Tetragonal Ba2IBr3 from first principles

This crystal was modelled from BaI2 (R-3m) by replacing 75% of the I by Br in an ordered pattern.

Our DFT code relaxed the cell in r2SCAN+D3(BJ), with our DFT code's soft PAW datasets, plane waves to 500 eV, Gaussian smearing of 0.02 eV. A copy was also relaxed with the hybrid HSE06+D3 (VASP) and rVV10 (Quantum ESPRESSO).

Computing times, on virtual CPUs of a shared Intel Xeon server
Method | k-points | One run
r2SCAN+D3(BJ) (our DFT code) | 4×4×3 | 56 s on 1 CPU
r2SCAN+D3(BJ) (GPAW) | 4×4×3 | not given
rVV10 (Quantum ESPRESSO) | 4×4×3 | not given
LAK (VASP) | 4×4×3 | not given
HSE06+D3 (VASP) | 3×3×2 | not given
RPA@r2SCAN (VASP) | n/a | not given
HSE06+BSE (VASP) | 5×5×3 | not given
One run is the wall time to compute the 6-atom cell from scratch, at fixed geometry with those k-points, plus any analysis of its bands, orbitals and charges, which differs between methods. Semilocal runs correct the energies, forces and stresses of HSE06+D3 (VASP) for a coarse k-mesh, and a single run's time leaves them out. The time of a method with +BSE in its name includes its semilocal bands and screening, but not the run whose gap it borrows. The RPA's time for a cell covers about twenty starts of its program, on the primitive cell and several k-meshes, which count as one run.

Spin-orbit coupling is left out of the properties listed below, though the crystal holds I. The formation energy's elemental references include the Br2 molecule and the I2 molecule. HSE06+D3 (VASP): In tests on layered crystals, this functional mostly had a layer's own lattice within 1%, but put the layers 2 to 3% too far apart. The HSE06+D3 k-mesh is coarse, which can put its gap about 0.05 eV off.

The crystal is tetragonal (P-4m2). Its primitive cell in extended XYZ format, in Å:
6
Lattice="-2.7707 1.5997 4.5245 -2.7707 -4.799 0 5.5462 -3.2021 4.5285" pbc="T T T"
Br 2.774 -4.801 3.396
Br 0.001 -0.001 3.394
Br 0.001 -3.2 1.132
I 2.774 -1.602 5.659
Ba 0.061 -0.035 0.05
Ba -0.059 -3.165 4.476

Ba has 6 Br at 3.34 to 3.45 and 2 I at 3.45 Å.

At 0 K, r2SCAN+D3(BJ) finds no imaginary vibration at the zone centre. Its r2SCAN+D3(BJ) energy of mixing from BaI2 and BaBr2 in the Fm-3m structure is +20 meV/atom. The RPA's numerical error is about 5 meV per atom in a crystal with a clear gap and 15 in one without, or at times three times that, so it doesn't resolve smaller differences. In RPA@r2SCAN (VASP), at the r2SCAN+D3(BJ) geometry, this crystal's formation energy from the elements is −2.542 eV/atom, and its energy of mixing from BaI2 and BaBr2 in the Fm-3m structure is 20.5 meV/atom.

Property | Method and value
Band gap (eV) | r2SCAN+D3(BJ) gives 4.61, HSE06+D3 gives 5.21, rVV10 gives 3.65
Formation energy (eV/atom) | r2SCAN+D3(BJ) gives −2.620, rVV10 gives −2.432
Volume per atom (Å³) | r2SCAN+D3(BJ) gives 40.14, HSE06+D3 gives 40.18, rVV10 gives 40.58

In r2SCAN+D3(BJ) the gap is direct in this ordered cell; the valence edge is mainly I p and Br p; the conduction edge is mainly Ba d. Excitons were added by the Bethe-Salpeter equation (HSE06+BSE, in VASP), on PBEsol bands moved rigidly to the gap of HSE06+D3. The equation's k-mesh and limited bands can put its refractive index 5% off, or 10% near the absorption edge. HSE06's gap is often 1 to 3 eV too narrow in a wide-gap crystal, and about 1 eV in a thin film, which puts the excitons too low by as much, and an index up to 15% too high. In HSE06+BSE, the mean refractive index at 589 nm is 2.05. The cohesive energies that follow leave out zero-point motion and spin-orbit coupling. Auxiliary-field quantum Monte Carlo (AFQMC, in our DFT code with VASP) gives a cohesive energy of 4.00 ± 0.11 eV/atom at the r2SCAN+D3(BJ) geometry, while PBEsol gives 3.90, r2SCAN gives 3.96, Hartree-Fock gives 3.05 and the RPA on Hartree-Fock's orbitals gives 3.83.